Relaxed structures: AlB3N4

Hydrostatic pressure was applied to AlB3N4. The atoms and the lattice relaxed at each pressure.

AlB3N4 (Imm2), unstable to distortion according to a learned potential, relaxed in PBE+D3(BJ) (VASP):
{"group": "Imm2", "cell": {"a": 2.64, "b": 12.674, "c": 4.707}, "sites": [["Al", "2a", 0, 0, 0.6665], ["B", "2b", 0, 0.5, 0.6709], ["B", "4d", 0, 0.2497, 0.9941], ["N", "2a", 0, 0, 0.3058], ["N", "2b", 0, 0.5, 0.3806], ["N", "4d", 0, 0.248, 0.6606]]}

AlB3N4 (Imm2), at 0.5 GPa, relaxed in PBE+D3(BJ) (VASP):
{"group": "Imm2", "cell": {"a": 2.639, "b": 12.496, "c": 4.706}, "sites": [["Al", "2a", 0, 0, 0.3335], ["B", "2b", 0, 0.5, 0.3291], ["B", "4d", 0, 0.2497, 0.0059], ["N", "2a", 0, 0, 0.6942], ["N", "2b", 0, 0.5, 0.6193], ["N", "4d", 0, 0.2479, 0.3394]]}

AlB3N4 (Imm2), at 1 GPa, relaxed in PBE+D3(BJ) (VASP):
{"group": "Imm2", "cell": {"a": 2.637, "b": 12.344, "c": 4.704}, "sites": [["Al", "2a", 0, 0, 0.3336], ["B", "2b", 0, 0.5, 0.3291], ["B", "4d", 0, 0.2497, 0.0059], ["N", "2a", 0, 0, 0.6942], ["N", "2b", 0, 0.5, 0.6193], ["N", "4d", 0, 0.2477, 0.3394]]}

AlB3N4 (Imm2), at 1.5 GPa, relaxed in PBE+D3(BJ) (VASP):
{"group": "Imm2", "cell": {"a": 2.635, "b": 12.209, "c": 4.702}, "sites": [["Al", "2a", 0, 0, 0.6664], ["B", "2b", 0, 0.5, 0.6709], ["B", "4d", 0, 0.2496, 0.9941], ["N", "2a", 0, 0, 0.3058], ["N", "2b", 0, 0.5, 0.3808], ["N", "4d", 0, 0.2476, 0.6606]]}

AlB3N4 (Imm2), at 2 GPa, relaxed in PBE+D3(BJ) (VASP):
{"group": "Imm2", "cell": {"a": 2.634, "b": 12.088, "c": 4.7}, "sites": [["Al", "2a", 0, 0, 0.3335], ["B", "2b", 0, 0.5, 0.329], ["B", "4d", 0, 0.2496, 0.006], ["N", "2a", 0, 0, 0.6942], ["N", "2b", 0, 0.5, 0.6191], ["N", "4d", 0, 0.2474, 0.3394]]}
